Relaxed structures: SnGe2Si2

Films of SnGe2Si2 were cut with (001), (100) or (110) faces. Hydrogen caps every broken bond. Indices refer to the conventional cell of the ordered crystal (C2/m). The in-plane lattice was held at the bulk's, and all atoms relaxed.

SnGe2Si2 (C2/m), relaxed in PBEsol (GPAW):
{"group": "C2/m", "cell": {"a": 21.074, "b": 4.073, "c": 5.736, "beta": 105.74}, "sites": [["Ge", "4i", 0.1528, 0.5, 0.5264], ["Ge", "4i", 0.1612, 0, 0.2901], ["Si", "4i", 0.0514, 0.5, 0.6466], ["Si", "4i", 0.2465, 0.5, 0.8833], ["Sn", "4i", 0.0564, 0, 0.9188]]}

SnGe2Si2 (C2/m), relaxed in r2SCAN (VASP):
{"group": "C2/m", "cell": {"a": 21.088, "b": 4.074, "c": 5.744, "beta": 105.74}, "sites": [["Ge", "4i", 0.153, 0.5, 0.5268], ["Ge", "4i", 0.1611, 0, 0.2901], ["Si", "4i", 0.0515, 0.5, 0.6458], ["Si", "4i", 0.2467, 0.5, 0.8826], ["Sn", "4i", 0.0564, 0, 0.9182]]}

The (001) surface of SnGe2Si2 (C2/m), 11.0 Å film, hydrogen-capped, relaxed in HSE06 (VASP):
30
Lattice="4.0687 0 0 -2.0343 10.5355 0 0 0 25.8837" pbc="T T F"
H 2.034 7.731 6.633
H 2.034 10.482 6.781
H 1.17 5.38 7.371
H 2.898 5.38 7.371
Sn 2.034 9.054 7.721
H 0 1.979 7.829
Si 0 5.16 8.24
Ge 0 2.921 9.047
Si 0 8.914 9.26
Ge 0 6.64 10.116
Ge 2.034 2.394 10.333
Si 2.034 0.058 10.91
Ge 2.034 6.092 11.426
Si 2.034 3.832 12.292
Sn 2.034 10.255 12.402
Sn 2.034 7.704 13.481
Si 0 3.591 13.592
Ge 0 1.331 14.458
Si 0 7.365 14.973
Ge 0 5.029 15.551
Ge 2.034 0.783 15.768
Si 0 9.044 16.624
Ge 2.034 4.502 16.837
Si 2.034 2.263 17.644
H 2.034 5.444 18.054
Sn 2.034 8.905 18.162
H 0.864 2.044 18.512
H 3.205 2.044 18.512
H 2.034 7.476 19.103
H 2.034 10.227 19.25

The (001) surface of SnGe2Si2 (C2/m), 11.0 Å film, hydrogen-capped, relaxed in PBEsol (GPAW):
30
Lattice="4.0727 0 0 -2.0364 10.5371 0 0 0 25.8837" pbc="T T F"
H 2.036 7.718 6.656
H 2.036 10.499 6.83
H 1.193 5.394 7.362
H 2.88 5.394 7.362
H 0 1.943 7.822
Sn 2.036 9.046 7.752
Si 0 5.166 8.234
Ge 0 2.919 9.048
Si 0 8.909 9.28
Ge 0 6.632 10.126
Ge 2.036 2.394 10.333
Si 2.036 0.057 10.919
Ge 2.036 6.085 11.428
Si 2.036 3.826 12.296
Sn 2.036 10.258 12.409
Sn 2.036 7.703 13.475
Si 0 3.598 13.587
Ge 0 1.339 14.455
Si 0 7.367 14.965
Ge 0 5.03 15.551
Ge 2.036 0.792 15.758
Si 0 9.053 16.603
Ge 2.036 4.505 16.836
Si 2.036 2.259 17.649
H 2.036 5.481 18.062
Sn 2.036 8.916 18.131
H 0.843 2.03 18.522
H 3.23 2.03 18.522
H 2.036 7.462 19.053
H 2.036 10.244 19.228

The (001) surface of SnGe2Si2 (C2/m), 11.0 Å film, hydrogen-capped, relaxed in r2SCAN (VASP):
30
Lattice="4.0741 0 0 -2.037 10.5447 0 0 0 25.8837" pbc="T T F"
H 2.037 7.727 6.635
H 2.037 10.478 6.776
H 1.169 5.38 7.379
H 2.905 5.38 7.379
Sn 2.037 9.051 7.725
H 0 1.986 7.838
Si 0 5.162 8.247
Ge 0 2.926 9.057
Si 0 8.917 9.264
Ge 0 6.642 10.119
Ge 2.037 2.394 10.335
Si 2.037 0.058 10.907
Ge 2.037 6.093 11.426
Si 2.037 3.834 12.293
Sn 2.037 10.266 12.402
Sn 2.037 7.709 13.482
Si 0 3.596 13.591
Ge 0 1.336 14.457
Si 0 7.372 14.977
Ge 0 5.035 15.549
Ge 2.037 0.787 15.764
Si 0 9.057 16.62
Ge 2.037 4.504 16.827
Si 2.037 2.267 17.636
H 2.037 5.444 18.045
Sn 2.037 8.923 18.159
H 0.868 2.05 18.505
H 3.206 2.05 18.505
H 2.037 7.497 19.107
H 2.037 10.247 19.249

The (100) surface of SnGe2Si2 (C2/m), 10.1 Å film, hydrogen-capped, relaxed in HSE06 (VASP):
14
Lattice="4.0687 0 0 0 5.7412 0 0 0 23.7352" pbc="T T F"
H 0 5.595 6.406
H 2.034 3.263 6.759
Sn 0 0.804 7.835
Si 2.034 2.332 7.925
Ge 2.034 3.589 9.961
Ge 0 5.017 9.981
Si 0 0.77 11.878
Si 2.034 2.092 11.857
Ge 2.034 3.586 13.754
Ge 0 5.015 13.774
Si 0 0.53 15.81
Sn 2.034 2.058 15.9
H 0 5.34 16.976
H 2.034 3.008 17.33

The (100) surface of SnGe2Si2 (C2/m), 10.1 Å film, hydrogen-capped, relaxed in PBEsol (GPAW):
14
Lattice="4.0727 0 0 0 5.7358 0 0 0 23.7352" pbc="T T F"
H 0 5.578 6.407
H 2.036 3.264 6.742
Sn 0 0.799 7.844
Si 2.036 2.325 7.925
Ge 2.036 3.587 9.962
Ge 0 5.011 9.984
Si 0 0.774 11.879
Si 2.036 2.085 11.856
Ge 2.036 3.584 13.752
Ge 0 5.008 13.774
Si 0 0.534 15.81
Sn 2.036 2.061 15.891
H 0 5.331 16.993
H 2.036 3.017 17.328

The (100) surface of SnGe2Si2 (C2/m), 10.1 Å film, hydrogen-capped, relaxed in r2SCAN (VASP):
14
Lattice="4.0741 0 0 0 5.7442 0 0 0 23.7352" pbc="T T F"
H 0 5.606 6.401
H 2.037 3.267 6.762
Sn 0 0.807 7.838
Si 2.037 2.338 7.929
Ge 2.037 3.592 9.963
Ge 0 5.019 9.983
Si 0 0.771 11.878
Si 2.037 2.092 11.858
Ge 2.037 3.588 13.752
Ge 0 5.016 13.772
Si 0 0.526 15.806
Sn 2.037 2.057 15.897
H 0 5.34 16.974
H 2.037 3.002 17.334

The (110) surface of SnGe2Si2 (C2/m), 8.0 Å film, hydrogen-capped, relaxed in HSE06 (VASP):
32
Lattice="5.7412 0.0005 0 -2.861 10.3417 0 0 0 23.3042" pbc="T T F"
H -0.896 8.497 6.437
H 0.083 0.099 6.982
H 1.316 6.743 7.136
Sn -1.956 9.097 7.646
H -1.259 5.04 7.676
H 1.235 3.359 7.932
H 4.33 1.38 8.256
Ge 2.19 7.138 8.34
Si 3.612 5.29 8.864
Ge 2.135 3.426 9.18
Si 3.434 1.431 9.447
Si -0.554 9.726 9.722
Ge 0.72 7.723 10.218
Si -0.744 5.826 10.695
Ge 0.722 3.957 11.105
Sn 4.907 1.895 11.501
Sn -2.027 10.051 11.803
Ge 2.158 7.989 12.199
Si 3.625 6.12 12.61
Ge 2.161 4.223 13.086
Si 3.435 2.22 13.582
Si 2.308 0.173 13.857
Ge 0.745 8.52 14.124
Si -0.732 6.656 14.44
H 1.412 0.225 15.048
Ge 0.69 4.808 14.965
H 1.645 8.587 15.372
H -1.601 6.906 15.628
Sn 4.836 2.849 15.658
H 1.564 5.203 16.168
H -0.083 1.504 16.322
H 3.776 3.449 16.867

The (110) surface of SnGe2Si2 (C2/m), 8.0 Å film, hydrogen-capped, relaxed in PBEsol (GPAW):
32
Lattice="5.7358 0.0001 0 -2.8591 10.3442 0 0 0 23.3042" pbc="T T F"
H -0.917 8.529 6.441
H 0.043 0.125 7.042
H 1.291 6.748 7.121
H -1.243 5.042 7.66
Sn -1.973 9.11 7.674
H 1.208 3.365 7.912
H 4.339 1.369 8.231
Ge 2.183 7.142 8.345
Si 3.611 5.291 8.861
Ge 2.13 3.425 9.177
Si 3.435 1.429 9.44
Si -0.554 9.73 9.732
Ge 0.717 7.725 10.223
Si -0.746 5.83 10.694
Ge 0.722 3.959 11.103
Sn 4.905 1.894 11.493
Sn -2.028 10.054 11.811
Ge 2.155 7.989 12.201
Si 3.622 6.119 12.61
Ge 2.16 4.223 13.081
Si 3.431 2.219 13.572
Si 2.301 0.175 13.864
Ge 0.747 8.523 14.127
Si -0.735 6.657 14.443
Ge 0.693 4.807 14.959
H 1.397 0.235 15.073
H 1.669 8.583 15.392
Sn 4.85 2.839 15.63
H -1.616 6.907 15.644
H 1.586 5.2 16.183
H -0.043 1.479 16.262
H 3.794 3.42 16.864

The (110) surface of SnGe2Si2 (C2/m), 8.0 Å film, hydrogen-capped, relaxed in r2SCAN (VASP):
32
Lattice="5.7442 0.0008 0 -2.862 10.3513 0 0 0 23.3042" pbc="T T F"
H -0.904 8.494 6.443
H 0.083 0.095 6.975
H 1.317 6.741 7.143
H -1.269 5.044 7.672
Sn -1.961 9.103 7.654
H 1.232 3.373 7.939
H 4.322 1.394 8.245
Ge 2.189 7.142 8.346
Si 3.614 5.297 8.865
Ge 2.136 3.434 9.185
Si 3.433 1.437 9.441
Si -0.549 9.737 9.724
Ge 0.718 7.729 10.218
Si -0.744 5.831 10.695
Ge 0.724 3.966 11.107
Sn 4.912 1.899 11.497
Sn -2.029 10.058 11.807
Ge 2.158 7.992 12.198
Si 3.626 6.126 12.61
Ge 2.164 4.229 13.086
Si 3.432 2.221 13.581
Si 2.311 0.169 13.863
Ge 0.747 8.523 14.119
Si -0.732 6.661 14.439
Ge 0.693 4.815 14.958
H 1.422 0.213 15.059
H 1.651 8.584 15.366
H -1.593 6.912 15.632
Sn 4.844 2.854 15.65
H 1.565 5.217 16.162
H -0.083 1.51 16.329
H 3.786 3.463 16.862
